Relaxed structures: ScInO3

The amount of Sn in ScInO3 was varied, by putting it in place of one In atom (site 2 of 2) in cells of 40 and 20 atoms. In each cell the atoms and the lattice relaxed.

ScInO3 (R-3), relaxed in r2SCAN (VASP):
{"group": "R-3", "cell": {"a": 5.476, "c": 15.194}, "sites": [["In", "3a", 0, 0, 0], ["In", "3b", 0, 0, 0.5], ["O", "18f", 0.0068, 0.7046, 0.5952], ["Sc", "6c", 0, 0, 0.3026]]}

Sn substituting for In (site 2 of 2) in ScInO3 (R-3), 12.5% Sn, relaxed in r2SCAN (VASP):
{"group": "R-3", "cell": {"a": 10.977, "c": 15.244}, "sites": [["In", "3a", 0, 0, 0], ["In", "9d", 0, 0.5, 0.5], ["In", "9e", 0, 0.5, 0], ["O", "18f", 0.0023, 0.8537, 0.4069], ["O", "18f", 0.003, 0.3525, 0.4043], ["O", "18f", 0.0164, 0.8311, 0.7376], ["O", "18f", 0.0187, 0.1826, 0.9288], ["Sc", "6c", 0, 0, 0.3014], ["Sc", "18f", 0.0009, 0.5, 0.697], ["Sn", "3b", 0, 0, 0.5]]}

Sn substituting for In (site 2 of 2) in ScInO3 (R-3), 12.5% Sn, relaxed in PBEsol (VASP):
{"group": "R-3", "cell": {"a": 10.937, "c": 15.261}, "sites": [["In", "3a", 0, 0, 0], ["In", "9d", 0, 0.5, 0.5], ["In", "9e", 0, 0.5, 0], ["O", "18f", 0.0017, 0.8534, 0.4064], ["O", "18f", 0.0022, 0.3523, 0.4041], ["O", "18f", 0.0169, 0.8317, 0.7374], ["O", "18f", 0.0186, 0.1831, 0.9291], ["Sc", "6c", 0, 0, 0.3018], ["Sc", "18f", 0.001, 0.5, 0.6964], ["Sn", "3b", 0, 0, 0.5]]}

Sn substituting for In (site 2 of 2) in ScInO3 (R-3), 25% Sn, relaxed in r2SCAN (VASP):
{"group": "R-3", "cell": {"a": 5.493, "c": 30.763}, "sites": [["In", "3b", 0, 0, 0.5], ["In", "6c", 0, 0, 0.249], ["O", "18f", 0.0034, 0.2994, 0.4525], ["O", "18f", 0.0059, 0.3007, 0.9521], ["Sc", "6c", 0, 0, 0.099], ["Sc", "6c", 0, 0, 0.4023], ["Sn", "3a", 0, 0, 0]]}

Sn substituting for In (site 2 of 2) in ScInO3 (R-3), 25% Sn, relaxed in PBEsol (VASP):
{"group": "R-3", "cell": {"a": 5.473, "c": 30.782}, "sites": [["In", "3b", 0, 0, 0.5], ["In", "6c", 0, 0, 0.249], ["O", "18f", 0.0019, 0.2982, 0.4523], ["O", "18f", 0.0047, 0.2999, 0.952], ["Sc", "6c", 0, 0, 0.0987], ["Sc", "6c", 0, 0, 0.4025], ["Sn", "3a", 0, 0, 0]]}
